Relaxed structures: ZrN

In ZrN, one N atom in 16 was replaced by C, O or P. All runs used one cell of 32 atoms, in which the atoms and the lattice relaxed.

P substituting for N in ZrN (Fm-3m), 1 in 16, relaxed in r2SCAN:
{"group": "Im-3m", "cell": {"a": 9.273}, "sites": [["N", "6b", 0, 0, 0.5], ["N", "24h", 0, 0.252, 0.252], ["P", "2a", 0, 0, 0], ["Zr", "8c", 0.25, 0.25, 0.25], ["Zr", "12d", 0, 0.25, 0.5], ["Zr", "12e", 0, 0, 0.264]]}
